Relaxed structures: LuBiO3

In LuBiO3, one Bi atom in 8 (3-fold site) was replaced by Ge or Sb. All runs used one cell of 40 atoms, in which the atoms and the lattice relaxed.

LuBiO3 (Cc), relaxed in PBEsol:
{"group": "Cc", "cell": {"a": 10.158, "b": 6.026, "c": 10.401, "beta": 108.48}, "sites": [["Bi", "4a", 0.1073, 0.3172, 0.3737], ["Bi", "4a", 0.373, 0.3254, 0.1353], ["Lu", "4a", 0.2464, 0.2527, 0.7514], ["Lu", "4a", 0.4998, 0.2618, 0.5004], ["O", "4a", 0.074, 0.0682, 0.6193], ["O", "4a", 0.1212, 0.4308, 0.1788], ["O", "4a", 0.1717, 0.3275, 0.9213], ["O", "4a", 0.3229, 0.3261, 0.5757], ["O", "4a", 0.4094, 0.0248, 0.8645], ["O", "4a", 0.4148, 0.4887, 0.3288]]}

Ge substituting for Bi (3-fold site) in LuBiO3 (Cc), 1 in 8, relaxed in PBEsol:
40
Lattice="-0.0447 5.921 0.0132 -10.1911 0.0741 0.0002 1.7429 -2.9515 9.696" pbc="T T T"
Lu -10.133 1.672 0.026
O -2.052 1.234 0.68
O -7.091 4.272 0.926
O -5.144 2.415 1.107
Ge -6.926 2.479 1.178
Bi -1.777 4.974 1.415
O -9.844 0.214 1.646
O 0.203 3.08 1.612
O -4.142 5.327 1.749
Lu -3.55 1.519 2.34
Lu -8.659 4.652 2.477
O -7.539 2.313 2.827
O -2.027 0.158 3.308
O -2.293 3.024 3.288
Bi -0.274 1.943 3.416
Bi -5.133 4.752 3.712
O -4.927 0.964 3.923
O -7.284 -0.62 4.06
O 0.254 4.12 4.178
Lu -1.74 -1.381 4.849
Lu -6.882 1.411 4.782
O -3.854 -1.192 5.501
O -8.851 2.02 5.542
Bi -8.404 -1.736 6.026
O -1.347 0.145 6.323
Bi -3.227 1.397 6.293
O -6.421 3.092 6.293
O -1.46 2.931 6.374
O -6.381 0.218 6.599
Lu 0.072 1.447 7.266
Lu -5.013 -1.374 7.354
O -3.589 0.116 8.023
O -3.807 2.895 8.057
O -8.618 3.095 8.145
Bi -6.875 1.618 8.175
Bi -1.572 -1.801 8.324
O -8.636 0.311 8.275
O -1.252 1.919 8.936
O -6.05 -1.199 9.496
Lu -3.295 1.522 9.652

Sb substituting for Bi (3-fold site) in LuBiO3 (Cc), 1 in 8, relaxed in PBEsol:
40
Lattice="-0.0053 6.0295 -0.0095 -10.1544 0.009 -0.0357 1.7523 -3.0317 9.8775" pbc="T T T"
Lu -10.149 1.465 -0.038
Lu -5.074 4.477 -0.024
O -2.061 1.063 0.73
O -7.116 4.011 0.748
O -9.79 -0.323 1.201
O -4.809 2.601 1.21
Sb -6.78 2.071 1.324
Bi -1.728 4.993 1.327
O -9.644 2.725 1.693
O -4.38 -0.458 1.756
Lu -8.502 4.537 2.448
Lu -3.421 1.479 2.464
O -1.95 -0.054 3.247
O -7.078 2.858 3.153
Bi -0.165 1.932 3.633
O -2.148 2.868 3.578
Bi -5.191 -1.127 3.698
O -7.201 -0.258 3.694
O -4.738 1.012 4.13
O 0.346 4.062 4.162
Lu -1.658 -1.435 4.933
Lu -6.753 1.544 4.902
O -8.784 1.969 5.637
O -3.72 -1.058 5.668
O -1.32 0.39 6.125
O -6.366 3.414 6.055
Bi -8.457 4.067 6.22
Bi -3.407 1.043 6.276
O -6.088 0.418 6.671
O -1.046 3.41 6.676
Lu -5.072 -1.511 7.411
Lu 0.01 1.516 7.394
O -8.705 3.087 8.139
O -3.618 0.045 8.181
O 1.288 0.144 8.502
O -3.791 3.119 8.476
Bi -1.805 -1.94 8.596
Bi -6.894 1.087 8.572
O -6.411 -1.025 9.041
O -1.321 1.951 9.071
